Relaxed structures: NbIrCo2

A uniaxial stress strained NbIrCo2 along [010]. Positive strain is tensile. Indices refer to the conventional cell of the ordered crystal (Amm2). On the hexagonal axes of the simpler crystal in which Co and Ir aren't told apart, [010] is of the type <11-20>. The atoms and the rest of the lattice relaxed, so that the only stress is the imposed one.

NbIrCo2 (Amm2), -2% uniaxial strain along [010], relaxed in r2SCAN (VASP):
{"group": "Amm2", "cell": {"a": 4.243, "b": 5.239, "c": 9.228}, "sites": [["Co", "2a", 0, 0, 0.4872], ["Co", "2b", 0.5, 0, 0.1667], ["Co", "4d", 0, 0.2384, 0.2441], ["Ir", "4e", 0.5, 0.2428, 0.4041], ["Nb", "2a", 0, 0, 0.0017], ["Nb", "2b", 0.5, 0, 0.6579]]}

NbIrCo2 (Amm2), -2% uniaxial strain along [010], relaxed in PBEsol (VASP):
{"group": "Amm2", "cell": {"a": 4.22, "b": 5.206, "c": 9.189}, "sites": [["Co", "2a", 0, 0, 0.4877], ["Co", "2b", 0.5, 0, 0.1662], ["Co", "4d", 0, 0.2396, 0.2442], ["Ir", "4e", 0.5, 0.2429, 0.404], ["Nb", "2a", 0, 0, 0.0019], ["Nb", "2b", 0.5, 0, 0.6577]]}

NbIrCo2 (Amm2), -1% uniaxial strain along [010], relaxed in r2SCAN (VASP):
{"group": "Amm2", "cell": {"a": 4.235, "b": 5.292, "c": 9.197}, "sites": [["Co", "2a", 0, 0, 0.4876], ["Co", "2b", 0.5, 0, 0.1666], ["Co", "4d", 0, 0.2372, 0.2437], ["Ir", "4e", 0.5, 0.2423, 0.4045], ["Nb", "2a", 0, 0, 0.0007], ["Nb", "2b", 0.5, 0, 0.6587]]}

NbIrCo2 (Amm2), -1% uniaxial strain along [010], relaxed in PBEsol (VASP):
{"group": "Amm2", "cell": {"a": 4.212, "b": 5.259, "c": 9.158}, "sites": [["Co", "2a", 0, 0, 0.4881], ["Co", "2b", 0.5, 0, 0.1661], ["Co", "4d", 0, 0.2385, 0.2438], ["Ir", "4e", 0.5, 0.2423, 0.4043], ["Nb", "2a", 0, 0, 0.0009], ["Nb", "2b", 0.5, 0, 0.6585]]}

NbIrCo2 (Amm2), +1% uniaxial strain along [010], relaxed in r2SCAN (VASP):
{"group": "Amm2", "cell": {"a": 4.218, "b": 5.399, "c": 9.135}, "sites": [["Co", "2a", 0, 0, 0.4884], ["Co", "2b", 0.5, 0, 0.1664], ["Co", "4d", 0, 0.2344, 0.2428], ["Ir", "4e", 0.5, 0.241, 0.4052], ["Nb", "2a", 0, 0, 0.9988], ["Nb", "2b", 0.5, 0, 0.6602]]}

NbIrCo2 (Amm2), +1% uniaxial strain along [010], relaxed in PBEsol (VASP):
{"group": "Amm2", "cell": {"a": 4.196, "b": 5.365, "c": 9.095}, "sites": [["Co", "2a", 0, 0, 0.4889], ["Co", "2b", 0.5, 0, 0.166], ["Co", "4d", 0, 0.2358, 0.2429], ["Ir", "4e", 0.5, 0.2409, 0.405], ["Nb", "2a", 0, 0, 0.9989], ["Nb", "2b", 0.5, 0, 0.6601]]}

NbIrCo2 (Amm2), +2% uniaxial strain along [010], relaxed in r2SCAN (VASP):
{"group": "Amm2", "cell": {"a": 4.21, "b": 5.452, "c": 9.105}, "sites": [["Co", "2a", 0, 0, 0.4888], ["Co", "2b", 0.5, 0, 0.1663], ["Co", "4d", 0, 0.2328, 0.2424], ["Ir", "4e", 0.5, 0.2403, 0.4055], ["Nb", "2a", 0, 0, 0.9979], ["Nb", "2b", 0.5, 0, 0.661]]}

NbIrCo2 (Amm2), +2% uniaxial strain along [010], relaxed in PBEsol (VASP):
{"group": "Amm2", "cell": {"a": 4.188, "b": 5.418, "c": 9.064}, "sites": [["Co", "2a", 0, 0, 0.4893], ["Co", "2b", 0.5, 0, 0.1659], ["Co", "4d", 0, 0.2343, 0.2425], ["Ir", "4e", 0.5, 0.2401, 0.4054], ["Nb", "2a", 0, 0, 0.9979], ["Nb", "2b", 0.5, 0, 0.661]]}

NbIrCo2 (Amm2), +2% uniaxial strain along [010], other dimensions held, relaxed in r2SCAN (VASP):
{"group": "Amm2", "cell": {"a": 4.227, "b": 5.452, "c": 9.165}, "sites": [["Co", "2a", 0, 0, 0.4885], ["Co", "2b", 0.5, 0, 0.1665], ["Co", "4d", 0, 0.2331, 0.2427], ["Ir", "4e", 0.5, 0.2405, 0.4053], ["Nb", "2a", 0, 0, 0.9982], ["Nb", "2b", 0.5, 0, 0.6607]]}

NbIrCo2 (Amm2), +2% uniaxial strain along [010], other dimensions held, relaxed in PBEsol (VASP):
{"group": "Amm2", "cell": {"a": 4.204, "b": 5.418, "c": 9.127}, "sites": [["Co", "2a", 0, 0, 0.489], ["Co", "2b", 0.5, 0, 0.1661], ["Co", "4d", 0, 0.2346, 0.2427], ["Ir", "4e", 0.5, 0.2404, 0.4052], ["Nb", "2a", 0, 0, 0.9983], ["Nb", "2b", 0.5, 0, 0.6606]]}
